Relaxed structures: CSi7

Biaxial strain was applied to CSi7 in the (100) plane. Positive strain is tensile. The atoms and the rest of the lattice relaxed, so that the only stress is the imposed one.

CSi7 (Amm2), relaxed in LDA (CP2K):
{"group": "Amm2", "cell": {"a": 3.599, "b": 7.291, "c": 10.277}, "sites": [["C", "2b", 0.5, 0, 0.6238], ["Si", "2a", 0, 0, 0.2499], ["Si", "2a", 0, 0, 0.7288], ["Si", "2b", 0.5, 0, 0.1197], ["Si", "4d", 0, 0.2498, 0.8758], ["Si", "4e", 0.5, 0.2203, 0.5131]]}

CSi7 (Amm2), -1.2% biaxial strain in the (100) plane, relaxed in r2SCAN (VASP):
{"group": "Amm2", "cell": {"a": 3.672, "b": 7.268, "c": 10.266}, "sites": [["C", "2b", 0.5, 0, 0.6237], ["Si", "2a", 0, 0, 0.2484], ["Si", "2a", 0, 0, 0.7295], ["Si", "2b", 0.5, 0, 0.121], ["Si", "4d", 0, 0.2499, 0.3767], ["Si", "4e", 0.5, 0.2209, 0.512]]}

CSi7 (Amm2), -1.2% biaxial strain in the (100) plane, relaxed in PBEsol (VASP):
{"group": "Amm2", "cell": {"a": 3.663, "b": 7.269, "c": 10.241}, "sites": [["C", "2b", 0.5, 0, 0.6249], ["Si", "2a", 0, 0, 0.2488], ["Si", "2a", 0, 0, 0.7275], ["Si", "2b", 0.5, 0, 0.1198], ["Si", "4d", 0, 0.2485, 0.8767], ["Si", "4e", 0.5, 0.2192, 0.5127]]}

CSi7 (Amm2), -1.2% biaxial strain in the (100) plane, relaxed in LDA (CP2K):
{"group": "Amm2", "cell": {"a": 3.628, "b": 7.202, "c": 10.162}, "sites": [["C", "2b", 0.5, 0, 0.6242], ["Si", "2a", 0, 0, 0.249], ["Si", "2a", 0, 0, 0.728], ["Si", "2b", 0.5, 0, 0.1204], ["Si", "4d", 0, 0.2489, 0.8766], ["Si", "4e", 0.5, 0.22, 0.5125]]}

CSi7 (Amm2), +1.2% biaxial strain in the (100) plane, relaxed in r2SCAN (VASP):
{"group": "Amm2", "cell": {"a": 3.624, "b": 7.445, "c": 10.515}, "sites": [["C", "2b", 0.5, 0, 0.6228], ["Si", "2a", 0, 0, 0.2505], ["Si", "2a", 0, 0, 0.73], ["Si", "2b", 0.5, 0, 0.1205], ["Si", "4d", 0, 0.2487, 0.3752], ["Si", "4e", 0.5, 0.2219, 0.5129]]}

CSi7 (Amm2), +1.2% biaxial strain in the (100) plane, relaxed in PBEsol (VASP):
{"group": "Amm2", "cell": {"a": 3.6, "b": 7.445, "c": 10.49}, "sites": [["C", "2b", 0.5, 0, 0.6235], ["Si", "2a", 0, 0, 0.2512], ["Si", "2a", 0, 0, 0.7286], ["Si", "2b", 0.5, 0, 0.1189], ["Si", "4d", 0, 0.2498, 0.8749], ["Si", "4e", 0.5, 0.2205, 0.5139]]}

CSi7 (Amm2), +1.2% biaxial strain in the (100) plane, relaxed in LDA (CP2K):
{"group": "Amm2", "cell": {"a": 3.572, "b": 7.377, "c": 10.408}, "sites": [["C", "2b", 0.5, 0, 0.6232], ["Si", "2a", 0, 0, 0.251], ["Si", "2a", 0, 0, 0.729], ["Si", "2b", 0.5, 0, 0.1194], ["Si", "4d", 0, 0.2497, 0.375], ["Si", "4e", 0.5, 0.2208, 0.5136]]}

CSi7 (Amm2), +2.4% biaxial strain in the (100) plane, relaxed in r2SCAN (VASP):
{"group": "Amm2", "cell": {"a": 3.606, "b": 7.533, "c": 10.64}, "sites": [["C", "2b", 0.5, 0, 0.6224], ["Si", "2a", 0, 0, 0.2514], ["Si", "2a", 0, 0, 0.7299], ["Si", "2b", 0.5, 0, 0.1205], ["Si", "4d", 0, 0.2482, 0.3748], ["Si", "4e", 0.5, 0.2223, 0.5131]]}

CSi7 (Amm2), +2.4% biaxial strain in the (100) plane, relaxed in PBEsol (VASP):
{"group": "Amm2", "cell": {"a": 3.573, "b": 7.533, "c": 10.615}, "sites": [["C", "2b", 0.5, 0, 0.6231], ["Si", "2a", 0, 0, 0.2524], ["Si", "2a", 0, 0, 0.7286], ["Si", "2b", 0.5, 0, 0.1186], ["Si", "4d", 0, 0.2498, 0.3743], ["Si", "4e", 0.5, 0.2209, 0.5144]]}

CSi7 (Amm2), +2.4% biaxial strain in the (100) plane, relaxed in LDA (CP2K):
{"group": "Amm2", "cell": {"a": 3.547, "b": 7.464, "c": 10.532}, "sites": [["C", "2b", 0.5, 0, 0.6229], ["Si", "2a", 0, 0, 0.2521], ["Si", "2a", 0, 0, 0.729], ["Si", "2b", 0.5, 0, 0.1191], ["Si", "4d", 0, 0.2493, 0.3744], ["Si", "4e", 0.5, 0.2211, 0.5141]]}

CSi7 (Amm2), +2.4% biaxial strain in the (100) plane, other dimensions held, relaxed in r2SCAN (VASP):
{"group": "Amm2", "cell": {"a": 3.647, "b": 7.533, "c": 10.64}, "sites": [["C", "2b", 0.5, 0, 0.6221], ["Si", "2a", 0, 0, 0.2508], ["Si", "2a", 0, 0, 0.7302], ["Si", "2b", 0.5, 0, 0.1211], ["Si", "4d", 0, 0.2478, 0.3752], ["Si", "4e", 0.5, 0.2223, 0.5127]]}

CSi7 (Amm2), +2.4% biaxial strain in the (100) plane, other dimensions held, relaxed in PBEsol (VASP):
{"group": "Amm2", "cell": {"a": 3.631, "b": 7.533, "c": 10.615}, "sites": [["C", "2b", 0.5, 0, 0.6228], ["Si", "2a", 0, 0, 0.2512], ["Si", "2a", 0, 0, 0.729], ["Si", "2b", 0.5, 0, 0.1197], ["Si", "4d", 0, 0.2489, 0.375], ["Si", "4e", 0.5, 0.2209, 0.5137]]}

CSi7 (Amm2), +2.4% biaxial strain in the (100) plane, other dimensions held, relaxed in LDA (CP2K):
{"group": "Amm2", "cell": {"a": 3.598, "b": 7.464, "c": 10.532}, "sites": [["C", "2b", 0.5, 0, 0.6225], ["Si", "2a", 0, 0, 0.2512], ["Si", "2a", 0, 0, 0.7292], ["Si", "2b", 0.5, 0, 0.1201], ["Si", "4d", 0, 0.2486, 0.375], ["Si", "4e", 0.5, 0.2212, 0.5135]]}
